Relaxed structures: Ti4As3

In Ti4As3, one As atom in 12 was replaced by Si, Zn or Ga. All runs used one cell of 28 atoms, in which the atoms and the lattice relaxed.

Si substituting for As in Ti4As3 (I-43d), 1 in 12, relaxed in r2SCAN (VASP):
{"group": "P-4", "cell": {"a": 7.659, "c": 7.659}, "sites": [["As", "1a", 0, 0, 0], ["As", "2g", 0, 0.5, 0.7499], ["As", "4h", 0.1245, 0.7488, 0.3758], ["As", "4h", 0.2497, 0.3749, 0.1236], ["Si", "1d", 0.5, 0.5, 0.5], ["Ti", "4h", 0.073, 0.8243, 0.7005], ["Ti", "4h", 0.0747, 0.6751, 0.0512], ["Ti", "4h", 0.1803, 0.4255, 0.448], ["Ti", "4h", 0.3258, 0.4278, 0.7979]]}

Si substituting for As in Ti4As3 (I-43d), 1 in 12, relaxed in PBEsol (VASP):
{"group": "P-4", "cell": {"a": 7.587, "c": 7.589}, "sites": [["As", "1a", 0, 0, 0], ["As", "2g", 0, 0.5, 0.7498], ["As", "4h", 0.1248, 0.7489, 0.3758], ["As", "4h", 0.2499, 0.375, 0.1242], ["Si", "1d", 0.5, 0.5, 0.5], ["Ti", "4h", 0.0733, 0.8246, 0.7002], ["Ti", "4h", 0.0746, 0.6753, 0.0511], ["Ti", "4h", 0.1792, 0.4255, 0.4487], ["Ti", "4h", 0.3253, 0.427, 0.799]]}

Zn substituting for As in Ti4As3 (I-43d), 1 in 12, relaxed in r2SCAN (VASP):
{"group": "P-4", "cell": {"a": 7.661, "c": 7.666}, "sites": [["As", "1a", 0, 0, 0], ["As", "2g", 0, 0.5, 0.751], ["As", "4h", 0.1283, 0.7476, 0.3766], ["As", "4h", 0.2517, 0.3752, 0.1292], ["Ti", "4h", 0.0723, 0.676, 0.0522], ["Ti", "4h", 0.0727, 0.8259, 0.6996], ["Ti", "4h", 0.1727, 0.4235, 0.4511], ["Ti", "4h", 0.3219, 0.4244, 0.8082], ["Zn", "1d", 0.5, 0.5, 0.5]]}

Zn substituting for As in Ti4As3 (I-43d), 1 in 12, relaxed in PBEsol (VASP):
{"group": "P-4", "cell": {"a": 7.59, "c": 7.596}, "sites": [["As", "1a", 0, 0, 0], ["As", "2g", 0, 0.5, 0.751], ["As", "4h", 0.1288, 0.7476, 0.3764], ["As", "4h", 0.2516, 0.3751, 0.1297], ["Ti", "4h", 0.0725, 0.6759, 0.0516], ["Ti", "4h", 0.0731, 0.826, 0.6994], ["Ti", "4h", 0.1717, 0.4234, 0.4516], ["Ti", "4h", 0.322, 0.424, 0.8086], ["Zn", "1d", 0.5, 0.5, 0.5]]}

Ga substituting for As in Ti4As3 (I-43d), 1 in 12, relaxed in r2SCAN (VASP):
{"group": "P-4", "cell": {"a": 7.669, "c": 7.666}, "sites": [["As", "1a", 0, 0, 0], ["As", "2g", 0, 0.5, 0.7507], ["As", "4h", 0.1266, 0.7486, 0.3763], ["As", "4h", 0.2508, 0.375, 0.1271], ["Ga", "1d", 0.5, 0.5, 0.5], ["Ti", "4h", 0.0729, 0.8255, 0.7003], ["Ti", "4h", 0.0731, 0.6756, 0.0521], ["Ti", "4h", 0.1743, 0.4241, 0.4495], ["Ti", "4h", 0.3228, 0.4256, 0.805]]}

Ga substituting for As in Ti4As3 (I-43d), 1 in 12, relaxed in PBEsol (VASP):
{"group": "P-4", "cell": {"a": 7.597, "c": 7.596}, "sites": [["As", "1a", 0, 0, 0], ["As", "2g", 0, 0.5, 0.7507], ["As", "4h", 0.127, 0.7487, 0.3761], ["As", "4h", 0.2508, 0.3749, 0.1277], ["Ga", "1d", 0.5, 0.5, 0.5], ["Ti", "4h", 0.0731, 0.6756, 0.0517], ["Ti", "4h", 0.0732, 0.8256, 0.6999], ["Ti", "4h", 0.1734, 0.4241, 0.4501], ["Ti", "4h", 0.3227, 0.4251, 0.8056]]}
